Relaxed structures: SnSiGe2

One point defect at a time was put into SnSiGe2: Sn vacancy (next to 4 Ge); Ge-on-Sn antisite (next to 4 Ge); H interstitial. The perfect cell has 32 atoms. Its lattice was held, and the atoms relaxed.

A neutral Sn vacancy (next to 4 Ge) in SnSiGe2 (Amm2), 32-atom cell, relaxed in r2SCAN (doubtful: the cell, or its vacuum, may be too small for this result):
{"group": "Imm2", "cell": {"a": 8.268, "b": 16.45, "c": 11.706}, "sites": [["Ge", "2a", 0, 0, 0.3619], ["Ge", "2b", 0, 0.5, 0.3809], ["Ge", "4c", 0.158, 0, 0.537], ["Ge", "4c", 0.2439, 0.5, 0.4995], ["Ge", "4d", 0, 0.1381, 0.7498], ["Ge", "4d", 0, 0.2499, 0.3792], ["Ge", "4d", 0, 0.4057, 0.7379], ["Ge", "8e", 0.2353, 0.249, 0.5058], ["Si", "8e", 0.2292, 0.1285, 0.6258], ["Si", "8e", 0.2343, 0.3776, 0.6163], ["Sn", "2a", 0, 0, 0.8684], ["Sn", "4d", 0, 0.1282, 0.2357], ["Sn", "4d", 0, 0.2713, 0.8796], ["Sn", "4d", 0, 0.376, 0.2425]]}

A neutral Sn vacancy (next to 4 Ge) in SnSiGe2 (Amm2), 32-atom cell, relaxed in PBEsol (doubtful: the cell, or its vacuum, may be too small for this result):
{"group": "Imm2", "cell": {"a": 8.254, "b": 16.43, "c": 11.665}, "sites": [["Ge", "2a", 0, 0, 0.6188], ["Ge", "2b", 0, 0.5, 0.6388], ["Ge", "4c", 0.1584, 0.5, 0.4621], ["Ge", "4c", 0.245, 0, 0.5005], ["Ge", "4d", 0, 0.092, 0.2607], ["Ge", "4d", 0, 0.2502, 0.6211], ["Ge", "4d", 0, 0.3611, 0.2499], ["Ge", "8e", 0.236, 0.2505, 0.4941], ["Si", "8e", 0.2296, 0.3711, 0.3741], ["Si", "8e", 0.2332, 0.1223, 0.3835], ["Sn", "2b", 0, 0.5, 0.1336], ["Sn", "4d", 0, 0.124, 0.7576], ["Sn", "4d", 0, 0.2272, 0.121], ["Sn", "4d", 0, 0.3714, 0.7654]]}

A neutral Ge-on-Sn antisite (next to 4 Ge) in SnSiGe2 (Amm2), 32-atom cell, relaxed in r2SCAN:
{"group": "Imm2", "cell": {"a": 8.268, "b": 16.45, "c": 11.706}, "sites": [["Ge", "2a", 0, 0, 0.3851], ["Ge", "2a", 0, 0, 0.8741], ["Ge", "2b", 0, 0.5, 0.3844], ["Ge", "4c", 0.2407, 0, 0.5074], ["Ge", "4c", 0.2491, 0, 0], ["Ge", "4d", 0, 0.1197, 0.7454], ["Ge", "4d", 0, 0.2499, 0.3852], ["Ge", "4d", 0, 0.3757, 0.7332], ["Ge", "8e", 0.2401, 0.2485, 0.5078], ["Si", "8e", 0.2379, 0.1237, 0.6239], ["Si", "8e", 0.2429, 0.3755, 0.618], ["Sn", "2b", 0, 0.5, 0.8739], ["Sn", "4d", 0, 0.125, 0.248], ["Sn", "4d", 0, 0.2508, 0.8744], ["Sn", "4d", 0, 0.3751, 0.2481]]}

A neutral Ge-on-Sn antisite (next to 4 Ge) in SnSiGe2 (Amm2), 32-atom cell, relaxed in PBEsol:
{"group": "Imm2", "cell": {"a": 8.254, "b": 16.43, "c": 11.665}, "sites": [["Ge", "2a", 0, 0, 0.1255], ["Ge", "2a", 0, 0, 0.6148], ["Ge", "2b", 0, 0.5, 0.6153], ["Ge", "4c", 0.2409, 0, 0.4924], ["Ge", "4c", 0.2487, 0, 0], ["Ge", "4d", 0, 0.1197, 0.2544], ["Ge", "4d", 0, 0.25, 0.6148], ["Ge", "4d", 0, 0.3759, 0.267], ["Ge", "8e", 0.2404, 0.2485, 0.4921], ["Si", "8e", 0.2378, 0.1238, 0.376], ["Si", "8e", 0.2431, 0.3755, 0.3821], ["Sn", "2b", 0, 0.5, 0.1259], ["Sn", "4d", 0, 0.1251, 0.7524], ["Sn", "4d", 0, 0.251, 0.1255], ["Sn", "4d", 0, 0.3751, 0.7524]]}

A neutral H interstitial in SnSiGe2 (Amm2), 32-atom cell, relaxed in r2SCAN:
33
Lattice="0 8.2676 0 8.225 4.1338 -5.8531 -8.225 -4.1338 -5.8531" pbc="T T T"
Ge 0.046 4.079 -10.367
Sn -0.015 8.196 -10.334
Sn -2.037 4.075 -8.791
Ge 2.056 8.296 -8.786
Ge -2.038 -0.079 -8.68
Sn 2.056 4.264 -8.7
Si 2.056 1.995 -7.357
Si -2.044 1.911 -7.324
Si -2.079 6.218 -7.307
Si 2.056 6.695 -6.984
Ge -4.126 -2.039 -5.983
Ge -4.1 1.896 -5.997
Ge 0.013 1.88 -5.996
H 2.056 7.911 -6.045
Ge 4.099 10.148 -5.996
Ge -0.086 6.172 -5.947
Ge 4.198 6.172 -5.947
Ge -4.159 -0.054 -4.514
Sn -4.097 4.062 -4.481
Ge -0.03 8.174 -4.529
Ge 4.142 8.174 -4.529
Sn -0.021 4.019 -4.434
Sn 4.133 4.019 -4.434
Sn 2.056 8.19 -2.954
Sn -2.075 -0.059 -2.938
Ge -2.074 4.055 -2.827
Ge 2.056 4.065 -2.846
Si -2.034 2.084 -1.454
Si 2.056 2.091 -1.466
Si -2.069 6.045 -1.471
Si 2.056 6.043 -1.463
Ge 0.014 2.095 -0.13
Ge -0.013 6.03 -0.144

A neutral H interstitial in SnSiGe2 (Amm2), 32-atom cell, relaxed in PBEsol:
33
Lattice="0 8.2537 0 8.215 4.1269 -5.8327 -8.215 -4.1269 -5.8327" pbc="T T T"
Ge 0.064 4.067 -10.314
Sn -0.017 8.174 -10.309
Sn -2.038 4.067 -8.765
Ge 2.054 8.282 -8.763
Ge -2.034 -0.078 -8.656
Sn 2.054 4.302 -8.623
Si -6.161 1.907 -7.289
Si -2.042 1.911 -7.301
Si 2.054 1.997 -7.342
Si -2.081 6.206 -7.286
Si 2.054 6.711 -6.948
Ge -4.122 -2.035 -5.96
Ge -4.094 1.878 -5.977
Ge 0.018 1.868 -5.986
H 2.054 7.954 -5.986
Ge 4.09 10.121 -5.986
Ge -0.083 6.15 -5.936
Ge 4.191 6.15 -5.936
Ge -4.172 -0.06 -4.481
Sn -4.09 4.047 -4.476
Ge -0.02 8.153 -4.518
Ge 4.128 8.153 -4.518
Sn -0.021 4.001 -4.425
Sn 4.128 4.001 -4.425
Sn -2.07 -0.06 -2.932
Sn 2.054 8.178 -2.936
Ge -2.073 4.049 -2.823
Ge 2.054 4.058 -2.841
Si -2.027 2.079 -1.453
Si 2.054 2.089 -1.459
Si -2.065 6.038 -1.469
Ge 0.014 2.091 -0.127
Ge -0.013 6.005 -0.144
